AgCuSn2 (P-6m2)

AgCuSn2 was derived from AuCuSn2 (P-6m2; itself made from AuSn by substitution) by replacing Au by Ag.

How was it computed?
Structure relaxed by PBE in the program GPAW. Relaxed separately: the machine-learned potential PET-OMat-S and PBEsol (VASP).

Computing times, on virtual CPUs of a shared server
Method | k-points | One run
PBE (GPAW) | 10×10×4 | 2.2 min on 4 CPUs
PBEsol (VASP) | 10×10×4 | not given
TPSS (VASP) | 10×10×4 | not given
PET-OMat-S | n/a | under 1 s on 1 CPU
One run is the wall time to compute the 8-atom cell from scratch, at fixed geometry with those k-points, plus any analysis of its bands, orbitals and charges, which differs between methods.

The density of states is a broadened average over interpolated bands, and can be 20% or more from the value at the Fermi level itself.

Where are the atoms?
Hexagonal, P-6m2 (No. 187), with a = 4.297 Å, c = 10.774 Å
Cu 2g (0, 0, 0.3837)
Sn 1e (2/3, 1/3, 0), 2h (1/3, 2/3, 0.2736), 1f (2/3, 1/3, 1/2)
Ag 2g (0, 0, 0.1338)

What is known of its stability?
At 0 K, local-orbital PBE in the program CP2K finds no imaginary vibration at the zone centre.

What does the calculation predict?
Property | Method and value
Formation energy (eV/atom) | PBE gives 0.010, PET-OMat-S gives 0.013, PBEsol gives −0.035
Volume per atom (Å³) | PBE gives 21.54, PET-OMat-S gives 21.75, PBEsol gives 20.30
Bulk modulus (GPa) | PET-OMat-S gives 60
Density of states at E_F (states/eV per atom) | PBE gives 0.38, PBEsol gives 0.35
Highest phonon at Γ (cm⁻¹) | PET-OMat-S gives 200

It has no band gap in PBE.